Relaxed structures: SrRuO3

In SrRuO3, every Sr atom was replaced by Ca, Ba or Pb. Each began in the structure of SrRuO3, and the atoms and the lattice relaxed within its symmetry.

CaRuO3 (Pm-3m), spin-polarized, unstable to distortion according to a learned potential, relaxed in PBEsol:
{"group": "Pm-3m", "cell": {"a": 3.867}, "sites": [["Ca", "1b", 0.5, 0.5, 0.5], ["O", "3d", 0, 0, 0.5], ["Ru", "1a", 0, 0, 0]]}

PbRuO3 (Pm-3m), spin-polarized, unstable to distortion according to a learned potential, relaxed in PBEsol:
{"group": "Pm-3m", "cell": {"a": 3.928}, "sites": [["O", "3d", 0, 0, 0.5], ["Pb", "1b", 0.5, 0.5, 0.5], ["Ru", "1a", 0, 0, 0]]}

CaRuO3 (Pm-3m), held on the lattice of SrRuO3, spin-polarized, relaxed in PBEsol:
{"group": "Pm-3m", "cell": {"a": 3.908}, "sites": [["Ca", "1b", 0.5, 0.5, 0.5], ["O", "3d", 0, 0, 0.5], ["Ru", "1a", 0, 0, 0]]}
